Monoclinic Ca2GeSn3O6 from first principles

This crystal was built from PbSnO2 (P4mm; itself made from SnO by substitution) by replacing Pb by Ba, then replacing Ba by Ca, then replacing 33.3% of the Ca by Ge in an ordered pattern.

Method
We optimised the atoms and lattice with plane-wave PBEsol in our DFT code, keeping the symmetry. We then ran the hybrid HSE06@PBE (GPAW) on the result.

Computing times, on virtual CPUs of a shared Intel Xeon (Granite Rapids) server
Method | k-points | One run
PBEsol (our DFT code) | 5×5×4 | 58 s on 1 CPU
HSE06@PBE (GPAW) | 3×3×2 | not given
One run is the wall time to compute the 12-atom cell from scratch, at fixed geometry with those k-points, plus any analysis of its bands, orbitals and charges, which differs between methods.

A machine-learned potential finds that this structure, once disturbed, distorts and gains at least 9 meV per atom.

Structure
{"space_group": "Cm (No. 8)", "abc_angstrom": [10.652, 5.411, 7.426], "angles": [90, 103.38, 90], "sites": [["O", "4b", 0.4158, 0.2487, 0.8368], ["O", "4b", 0.2589, 0.2363, 0.4784], ["O", "4b", 0.077, 0.2376, 0.1867], ["Sn", "2a", 0.0683, 0, 0.9396], ["Sn", "2a", 0.4235, 0, 0.6102], ["Sn", "2a", 0.7392, 0, 0.2548], ["Ge", "2a", 0.1036, 0, 0.4], ["Ca", "2a", 0.4102, 0, 0.0755], ["Ca", "2a", 0.7519, 0, 0.716]]}

Stability
At 0 K, PBEsol finds it unstable, with imaginary vibration at the zone centre (down to 41i cm⁻¹).

Properties
Property | Method and value
Band gap (eV) | PBEsol gives 1.57, HSE06@PBE gives 2.35
Formation energy (eV/atom) | PBEsol gives −1.784
Volume per atom (Å³) | PBEsol gives 17.35
Harmonic-mean hole mass (m_e) | PBEsol gives 2.32

In PBEsol the gap is indirect; the valence edge is mainly O p and Ge s; the conduction edge is mainly Sn p and Sn s. Local-orbital PBE in the program SIESTA has no result, as it relaxes the crystal to another structure. mBJ in the program VASP has no result, as it failed a test of convergence.